Relaxed structures: In2GaAlO6

One point defect at a time was put into In2GaAlO6: Al vacancy; In-on-Al antisite; Ga vacancy. The perfect cell has 40 atoms. Its lattice was held, and the atoms relaxed.

In2GaAlO6 (R3), relaxed in PBE (VASP):
{"group": "R3", "cell": {"a": 5.232, "c": 14.229}, "sites": [["Al", "3a", 0, 0, 0.3467], ["Ga", "3a", 0, 0, 0.6499], ["In", "3a", 0, 0, 0.135], ["In", "3a", 0, 0, 0.8612], ["O", "9b", 0.0189, 0.3021, 0.2576], ["O", "9b", 0.0468, 0.704, 0.4114]]}

A neutral Al vacancy in In2GaAlO6 (R3), 40-atom cell, spin-polarized, relaxed in PBE (VASP):
{"group": "R3", "cell": {"a": 10.464, "c": 14.229}, "sites": [["Al", "9b", 0.1655, 0.3334, 0.9869], ["Ga", "3a", 0, 0, 0.3496], ["Ga", "9b", 0.1652, 0.8302, 0.684], ["In", "3a", 0, 0, 0.1386], ["In", "3a", 0, 0, 0.8471], ["In", "9b", 0.0024, 0.5039, 0.8651], ["In", "9b", 0.0033, 0.4995, 0.1345], ["O", "9b", 0.0126, 0.3613, 0.741], ["O", "9b", 0.0159, 0.8465, 0.7517], ["O", "9b", 0.0176, 0.8265, 0.0757], ["O", "9b", 0.02, 0.6683, 0.592], ["O", "9b", 0.0321, 0.2023, 0.5855], ["O", "9b", 0.1518, 0.4821, 0.5875], ["O", "9b", 0.1614, 0.0192, 0.2555], ["O", "9b", 0.1804, 0.6951, 0.0776]]}

A neutral In-on-Al antisite in In2GaAlO6 (R3), 40-atom cell, relaxed in PBE (VASP):
{"group": "R3", "cell": {"a": 10.464, "c": 14.229}, "sites": [["Al", "9b", 0.1665, 0.8325, 0.9861], ["Ga", "3a", 0, 0, 0.3507], ["Ga", "9b", 0.1692, 0.3414, 0.6833], ["In", "3a", 0, 0, 0.1395], ["In", "3a", 0, 0, 0.6464], ["In", "3a", 0, 0, 0.8659], ["In", "9b", 0.0068, 0.5054, 0.8627], ["In", "9b", 0.1664, 0.335, 0.4706], ["O", "9b", 0.0095, 0.3598, 0.7416], ["O", "9b", 0.0172, 0.8268, 0.0758], ["O", "9b", 0.0196, 0.8543, 0.7497], ["O", "9b", 0.0221, 0.6721, 0.5908], ["O", "9b", 0.0254, 0.1925, 0.584], ["O", "9b", 0.1497, 0.481, 0.5897], ["O", "9b", 0.1617, 0.0213, 0.255], ["O", "9b", 0.1765, 0.6915, 0.0768]]}

A neutral Ga vacancy in In2GaAlO6 (R3), 40-atom cell, spin-polarized, relaxed in PBE (VASP):
{"group": "R3", "cell": {"a": 10.464, "c": 14.229}, "sites": [["Al", "3a", 0, 0, 0.6515], ["Al", "9b", 0.0033, 0.497, 0.6517], ["Ga", "9b", 0.1644, 0.8305, 0.683], ["In", "3a", 0, 0, 0.163], ["In", "3a", 0, 0, 0.863], ["In", "9b", 0.1643, 0.3343, 0.4712], ["In", "9b", 0.1667, 0.831, 0.2034], ["O", "9b", 0.0085, 0.8582, 0.7403], ["O", "9b", 0.0107, 0.3224, 0.0727], ["O", "9b", 0.0159, 0.8302, 0.0767], ["O", "9b", 0.0268, 0.671, 0.5889], ["O", "9b", 0.027, 0.1706, 0.5852], ["O", "9b", 0.1523, 0.4779, 0.5881], ["O", "9b", 0.1526, 0.7024, 0.0784], ["O", "9b", 0.1776, 0.0227, 0.2511]]}
